Computed properties of In2PCl (Pmn21)

The starting structure is that of InS (Pnnm), with S replaced by equal parts of P and Cl in one ordered arrangement.

How was it computed?
We optimised the atoms and lattice with plane-wave PBE in VASP, keeping the symmetry. We then ran the hybrid HSE06@PBE (GPAW) and r2SCAN (GPAW) on the result. For comparison we relaxed it with the machine-learned potential MACE-MPA-0.

Computing times, on virtual CPUs of a shared server
Method | k-points | One run
PBE (VASP) | 6×3×4 | not given
r2SCAN (GPAW) | 6×3×4 | 4.8 min on 6 CPUs
HSE06@PBE (GPAW) | 3×2×3 | 2 min on 2 CPUs
MACE-MPA-0 | n/a | under 1 s on 1 CPU
One run is the wall time to compute the 8-atom cell from scratch, at fixed geometry with those k-points, plus any analysis of its bands, orbitals and charges, which differs between methods.

The formation energy's elemental references include orthorhombic P.

Where are the atoms?
Orthorhombic, Pmn21 (No. 31), with a = 4.136 Å, b = 9.182 Å, c = 5.498 Å
P 2a (0, 0.350, 0.881)
Cl 2a (0, 0.987, 0.318)
In 2a (0, 0.808, 0.695), 2a (0, 0.597, 0.106)

What is known of its stability?
At 0 K, PBE finds a vibration that is very soft or unstable.

What does the calculation predict?
Band gap (eV): PBE gives 0.47, HSE06@PBE gives 0.87, r2SCAN gives 0.69
Formation energy (eV/atom): PBE gives −0.401, MACE-MPA-0 gives −0.443
Volume per atom (Å³): PBE gives 26.10, MACE-MPA-0 gives 25.65
Bulk modulus (GPa): MACE-MPA-0 gives 41
Harmonic-mean electron mass (m_e): PBE gives 0.247
Harmonic-mean hole mass (m_e): PBE gives 0.50
Highest TO phonon at Γ (cm⁻¹): PBE gives 272, MACE-MPA-0 gives 254

In PBE the gap is direct; the conduction edge is mainly In p and In s.